Relaxed structures: La2O2ClBr

In La2O2ClBr, every La atom was replaced by Sc, Y or Bi. Each began in the structure of La2O2ClBr, and the atoms and the lattice relaxed within its symmetry.

La2O2ClBr (P4mm), relaxed in PBEsol (VASP):
{"group": "P4mm", "cell": {"a": 4.086, "c": 7.13}, "sites": [["Br", "1a", 0, 0, 0.5419], ["Cl", "1b", 0.5, 0.5, 0.8111], ["La", "1a", 0, 0, 0.9968], ["La", "1b", 0.5, 0.5, 0.3336], ["O", "2c", 0, 0.5, 0.1669]]}

La2O2ClBr (P4mm), relaxed in SOGGA (VASP):
{"group": "P4mm", "cell": {"a": 4.075, "c": 7.083}, "sites": [["Br", "1a", 0, 0, 0.5416], ["Cl", "1b", 0.5, 0.5, 0.8104], ["La", "1a", 0, 0, 0.9964], ["La", "1b", 0.5, 0.5, 0.3347], ["O", "2c", 0, 0.5, 0.167]]}

La2O2ClBr (P4mm), relaxed in HSE06 (VASP):
{"group": "P4mm", "cell": {"a": 4.109, "c": 7.363}, "sites": [["Br", "1a", 0, 0, 0.5399], ["Cl", "1b", 0.5, 0.5, 0.8187], ["La", "1a", 0, 0, 0], ["La", "1b", 0.5, 0.5, 0.3264], ["O", "2c", 0, 0.5, 0.166]]}

Sc2O2ClBr (P4mm), unstable to distortion according to a learned potential, relaxed in SOGGA (VASP):
{"group": "P4mm", "cell": {"a": 3.547, "c": 8.149}, "sites": [["Br", "1a", 0, 0, 0.4944], ["Cl", "1b", 0.5, 0.5, 0.8583], ["O", "2c", 0, 0.5, 0.1662], ["Sc", "1a", 0, 0, 0.0376], ["Sc", "1b", 0.5, 0.5, 0.2944]]}

Sc2O2ClBr (P4mm), unstable to distortion according to a learned potential, relaxed in r2SCAN (GPAW):
{"group": "P4mm", "cell": {"a": 3.579, "c": 8.283}, "sites": [["Br", "1a", 0, 0, 0.4921], ["Cl", "1b", 0.5, 0.5, 0.8607], ["O", "2c", 0, 0.5, 0.1662], ["Sc", "1a", 0, 0, 0.0403], ["Sc", "1b", 0.5, 0.5, 0.2917]]}

Sc2O2ClBr (P4mm), unstable to distortion according to a learned potential, relaxed in HSE06 (VASP):
{"group": "P4mm", "cell": {"a": 3.582, "c": 8.718}, "sites": [["Br", "1a", 0, 0, 0.4767], ["Cl", "1b", 0.5, 0.5, 0.8751], ["O", "2c", 0, 0.5, 0.1664], ["Sc", "1a", 0, 0, 0.0475], ["Sc", "1b", 0.5, 0.5, 0.2851]]}

Y2O2ClBr (P4mm), relaxed in SOGGA (VASP):
{"group": "P4mm", "cell": {"a": 3.817, "c": 7.279}, "sites": [["Br", "1a", 0, 0, 0.5351], ["Cl", "1b", 0.5, 0.5, 0.8247], ["O", "2c", 0, 0.5, 0.1655], ["Y", "1a", 0, 0, 0.0092], ["Y", "1b", 0.5, 0.5, 0.3171]]}

Y2O2ClBr (P4mm), relaxed in r2SCAN (GPAW):
{"group": "P4mm", "cell": {"a": 3.816, "c": 8.0}, "sites": [["Br", "1a", 0, 0, 0.5135], ["Cl", "1b", 0.5, 0.5, 0.8436], ["O", "2c", 0, 0.5, 0.1656], ["Y", "1a", 0, 0, 0.0228], ["Y", "1b", 0.5, 0.5, 0.306]]}

Y2O2ClBr (P4mm), relaxed in HSE06 (VASP) (doubtful: it relaxed to a cell whose proportions differ from the given one's by over 8%):
{"group": "P4mm", "cell": {"a": 3.805, "c": 8.511}, "sites": [["Br", "1a", 0, 0, 0.4948], ["Cl", "1b", 0.5, 0.5, 0.8597], ["O", "2c", 0, 0.5, 0.1659], ["Y", "1a", 0, 0, 0.0328], ["Y", "1b", 0.5, 0.5, 0.298]]}

Bi2O2ClBr (P4mm), unstable to distortion according to a learned potential, relaxed in PBEsol (VASP):
{"group": "P4mm", "cell": {"a": 3.894, "c": 7.776}, "sites": [["Bi", "1a", 0, 0, 0.0022], ["Bi", "1b", 0.5, 0.5, 0.3262], ["Br", "1a", 0, 0, 0.5249], ["Cl", "1b", 0.5, 0.5, 0.8341], ["O", "2c", 0, 0.5, 0.1648]]}

Bi2O2ClBr (P4mm), unstable to distortion according to a learned potential, relaxed in SOGGA (VASP):
{"group": "P4mm", "cell": {"a": 3.886, "c": 7.674}, "sites": [["Bi", "1a", 0, 0, 0.0004], ["Bi", "1b", 0.5, 0.5, 0.328], ["Br", "1a", 0, 0, 0.5269], ["Cl", "1b", 0.5, 0.5, 0.8321], ["O", "2c", 0, 0.5, 0.1649]]}

Bi2O2ClBr (P4mm), unstable to distortion according to a learned potential, relaxed in r2SCAN (GPAW):
{"group": "P4mm", "cell": {"a": 3.909, "c": 8.073}, "sites": [["Bi", "1a", 0, 0, 0.009], ["Bi", "1b", 0.5, 0.5, 0.3199], ["Br", "1a", 0, 0, 0.5166], ["Cl", "1b", 0.5, 0.5, 0.8418], ["O", "2c", 0, 0.5, 0.1649]]}

Bi2O2ClBr (P4mm), unstable to distortion according to a learned potential, relaxed in HSE06 (VASP) (doubtful: it relaxed to a cell whose proportions differ from the given one's by over 8%):
{"group": "P4mm", "cell": {"a": 3.886, "c": 8.468}, "sites": [["Bi", "1a", 0, 0, 0.0173], ["Bi", "1b", 0.5, 0.5, 0.3127], ["Br", "1a", 0, 0, 0.5014], ["Cl", "1b", 0.5, 0.5, 0.8555], ["O", "2c", 0, 0.5, 0.1651]]}

Y2O2ClBr (P4mm), held on the lattice of La2O2ClBr, relaxed in PBEsol (VASP):
{"group": "P4mm", "cell": {"a": 4.086, "c": 7.13}, "sites": [["Br", "1a", 0, 0, 0.5353], ["Cl", "1b", 0.5, 0.5, 0.8332], ["O", "2c", 0, 0.5, 0.1648], ["Y", "1a", 0, 0, 0.0179], ["Y", "1b", 0.5, 0.5, 0.301]]}

Y2O2ClBr (P4mm), held on the lattice of La2O2ClBr, relaxed in SOGGA (VASP):
{"group": "P4mm", "cell": {"a": 4.075, "c": 7.084}, "sites": [["Br", "1a", 0, 0, 0.536], ["Cl", "1b", 0.5, 0.5, 0.8318], ["O", "2c", 0, 0.5, 0.165], ["Y", "1a", 0, 0, 0.0171], ["Y", "1b", 0.5, 0.5, 0.3023]]}

Y2O2ClBr (P4mm), held on the lattice of La2O2ClBr, relaxed in r2SCAN (GPAW):
{"group": "P4mm", "cell": {"a": 4.132, "c": 7.292}, "sites": [["Br", "1a", 0, 0, 0.5285], ["Cl", "1b", 0.5, 0.5, 0.8398], ["O", "2c", 0, 0.5, 0.1647], ["Y", "1a", 0, 0, 0.0232], ["Y", "1b", 0.5, 0.5, 0.2962]]}

Y2O2ClBr (P4mm), held on the lattice of La2O2ClBr, relaxed in HSE06 (VASP):
{"group": "P4mm", "cell": {"a": 4.108, "c": 7.377}, "sites": [["Br", "1a", 0, 0, 0.5232], ["Cl", "1b", 0.5, 0.5, 0.8419], ["O", "2c", 0, 0.5, 0.165], ["Y", "1a", 0, 0, 0.0265], ["Y", "1b", 0.5, 0.5, 0.2955]]}
